Relaxed structures: LuSb2O4Cl

In LuSb2O4Cl, every Sb atom was replaced by P, As or Bi. Each began in the structure of LuSb2O4Cl, and the atoms and the lattice relaxed within its symmetry.

LuSb2O4Cl (P4/mmm), relaxed in HSE06:
{"group": "P4/mmm", "cell": {"a": 3.74, "c": 8.746}, "sites": [["Cl", "1b", 0, 0, 0.5], ["Lu", "1a", 0, 0, 0], ["O", "4i", 0, 0.5, 0.1568], ["Sb", "2h", 0.5, 0.5, 0.2767]]}

LuSb2O4Cl (P4/mmm), relaxed in r2SCAN+D3(BJ)-ATM:
{"group": "P4/mmm", "cell": {"a": 3.736, "c": 8.683}, "sites": [["Cl", "1b", 0, 0, 0.5], ["Lu", "1a", 0, 0, 0], ["O", "4i", 0, 0.5, 0.1568], ["Sb", "2h", 0.5, 0.5, 0.2783]]}

LuP2O4Cl (P4/mmm), unstable to distortion according to a learned potential, relaxed in PBEsol:
{"group": "P4/mmm", "cell": {"a": 3.483, "c": 8.121}, "sites": [["Cl", "1b", 0, 0, 0.5], ["Lu", "1a", 0, 0, 0], ["O", "4i", 0, 0.5, 0.1751], ["P", "2h", 0.5, 0.5, 0.2774]]}

LuP2O4Cl (P4/mmm), unstable to distortion according to a learned potential, relaxed in r2SCAN:
{"group": "P4/mmm", "cell": {"a": 3.5, "c": 8.272}, "sites": [["Cl", "1b", 0, 0, 0.5], ["Lu", "1a", 0, 0, 0], ["O", "4i", 0, 0.5, 0.172], ["P", "2h", 0.5, 0.5, 0.2724]]}

LuP2O4Cl (P4/mmm), unstable to distortion according to a learned potential, relaxed in r2SCAN+D3(BJ)-ATM:
{"group": "P4/mmm", "cell": {"a": 3.491, "c": 8.215}, "sites": [["Cl", "1b", 0, 0, 0.5], ["Lu", "1a", 0, 0, 0], ["O", "4i", 0, 0.5, 0.1729], ["P", "2h", 0.5, 0.5, 0.2742]]}

LuAs2O4Cl (P4/mmm), unstable to distortion according to a learned potential, relaxed in PBEsol:
{"group": "P4/mmm", "cell": {"a": 3.593, "c": 8.284}, "sites": [["As", "2h", 0.5, 0.5, 0.2799], ["Cl", "1b", 0, 0, 0.5], ["Lu", "1a", 0, 0, 0], ["O", "4i", 0, 0.5, 0.1675]]}

LuAs2O4Cl (P4/mmm), unstable to distortion according to a learned potential, relaxed in r2SCAN:
{"group": "P4/mmm", "cell": {"a": 3.603, "c": 8.427}, "sites": [["As", "2h", 0.5, 0.5, 0.2749], ["Cl", "1b", 0, 0, 0.5], ["Lu", "1a", 0, 0, 0], ["O", "4i", 0, 0.5, 0.1653]]}

LuAs2O4Cl (P4/mmm), unstable to distortion according to a learned potential, relaxed in r2SCAN+D3(BJ)-ATM:
{"group": "P4/mmm", "cell": {"a": 3.594, "c": 8.366}, "sites": [["As", "2h", 0.5, 0.5, 0.2767], ["Cl", "1b", 0, 0, 0.5], ["Lu", "1a", 0, 0, 0], ["O", "4i", 0, 0.5, 0.1662]]}

LuBi2O4Cl (P4/mmm), relaxed in HSE06:
{"group": "P4/mmm", "cell": {"a": 3.827, "c": 8.978}, "sites": [["Bi", "2h", 0.5, 0.5, 0.2744], ["Cl", "1b", 0, 0, 0.5], ["Lu", "1a", 0, 0, 0], ["O", "4i", 0, 0.5, 0.1508]]}

LuBi2O4Cl (P4/mmm), relaxed in r2SCAN+D3(BJ)-ATM:
{"group": "P4/mmm", "cell": {"a": 3.821, "c": 8.881}, "sites": [["Bi", "2h", 0.5, 0.5, 0.2776], ["Cl", "1b", 0, 0, 0.5], ["Lu", "1a", 0, 0, 0], ["O", "4i", 0, 0.5, 0.1511]]}

LuAs2O4Cl (P4/mmm), held on the lattice of LuSb2O4Cl, relaxed in HSE06:
{"group": "P4/mmm", "cell": {"a": 3.74, "c": 8.746}, "sites": [["As", "2h", 0.5, 0.5, 0.2596], ["Cl", "1b", 0, 0, 0.5], ["Lu", "1a", 0, 0, 0], ["O", "4i", 0, 0.5, 0.1586]]}

LuAs2O4Cl (P4/mmm), held on the lattice of LuSb2O4Cl, relaxed in PBEsol:
{"group": "P4/mmm", "cell": {"a": 3.736, "c": 8.583}, "sites": [["As", "2h", 0.5, 0.5, 0.2645], ["Cl", "1b", 0, 0, 0.5], ["Lu", "1a", 0, 0, 0], ["O", "4i", 0, 0.5, 0.1602]]}

LuAs2O4Cl (P4/mmm), held on the lattice of LuSb2O4Cl, relaxed in r2SCAN:
{"group": "P4/mmm", "cell": {"a": 3.745, "c": 8.755}, "sites": [["As", "2h", 0.5, 0.5, 0.26], ["Cl", "1b", 0, 0, 0.5], ["Lu", "1a", 0, 0, 0], ["O", "4i", 0, 0.5, 0.1577]]}

LuAs2O4Cl (P4/mmm), held on the lattice of LuSb2O4Cl, relaxed in r2SCAN+D3(BJ)-ATM:
{"group": "P4/mmm", "cell": {"a": 3.736, "c": 8.683}, "sites": [["As", "2h", 0.5, 0.5, 0.262], ["Cl", "1b", 0, 0, 0.5], ["Lu", "1a", 0, 0, 0], ["O", "4i", 0, 0.5, 0.1588]]}
